Relaxed structures: In2Ge2O7

Films of In2Ge2O7 with (110) faces were cut to different thicknesses. Each has the bulk's composition, and bare surfaces. The in-plane lattice was held at the bulk's, and all atoms relaxed.

The (110) surface of In2Ge2O7 (C2/m), 5.2 Å film, relaxed in PBEsol (VASP):
11
Lattice="4.9607 0.0003 0 -0.6964 5.5012 0 0 0 17.333" pbc="T T F"
O 0.811 1.987 6.452
O 2.766 4.392 6.476
In 4.428 0.582 7.188
Ge 1.898 3.091 7.312
O 3.069 1.963 8.077
O 1.087 3.853 8.666
O 4.762 0.243 9.256
Ge 0.277 4.616 10.021
In 3.403 1.624 10.145
O 2.059 0.219 10.881
O 4.369 3.315 10.857
